Computed properties of Co3Ga2Sn2 (Cm)

Co3Ga2Sn2 was built from Ni3Ga2Sn2 (Cm; itself made from Ni3Sn4 by substitution) by replacing Ni by Co.

How was it computed?
GPAW relaxed the cell in PBE, with GPAW's PBE PAW data sets, plane waves to 650 eV, Gaussian smearing of 0.1 eV. That geometry also served for LDA (VASP). A copy was also relaxed with the machine-learned potential SevenNet-l3i5.

Computing times, on virtual CPUs of a shared server
Method | k-points | One run
PBE (GPAW) | 9×9×7 | 8.7 min on 8 CPUs
LDA (VASP) | 9×9×7 | not given
SevenNet-l3i5 | n/a | under 1 s on 1 CPU
One run is the wall time to compute the 7-atom cell from scratch, at fixed geometry with those k-points, plus any analysis of its bands, orbitals and charges, which differs between methods.

The density of states is a broadened average over interpolated bands, and can be 20% or more from the value at the Fermi level itself. The spins were started parallel, and another order may lie lower.

Where are the atoms?
The crystal is monoclinic (Cm). Its primitive cell in extended XYZ format, in Å:
7
Lattice="-5.9427 -1.9872 0.0762 -5.9427 1.9872 0.0762 1.4594 0 -4.8676" pbc="T T T"
Co -10.321 0 -4.575
Co -2.103 0 -1.709
Co -8.439 0 -3.103
Ga -4.066 0 -3.253
Ga -9.614 0 -0.862
Sn -6.296 0 -1.346
Sn -0.866 0 -4.012

What is known of its stability?
At 0 K, SevenNet-l3i5 finds no imaginary vibration in a supercell of 56 atoms.

What does the calculation predict?
Formation energy (eV/atom): PBE gives −0.068, SevenNet-l3i5 gives −0.166
Spin moment per atom (μB): PBE gives 0.31, LDA gives 0.22
Volume per atom (Å³): PBE gives 16.36, SevenNet-l3i5 gives 16.28
Bulk modulus (GPa): SevenNet-l3i5 gives 124
Density of states at E_F (states/eV per atom): PBE gives 0.89, LDA gives 0.96

It has no band gap in PBE, and the states at the Fermi level are mainly Co d. Local-orbital PBE in the program CP2K has no result, as it didn't converge within the allowed steps.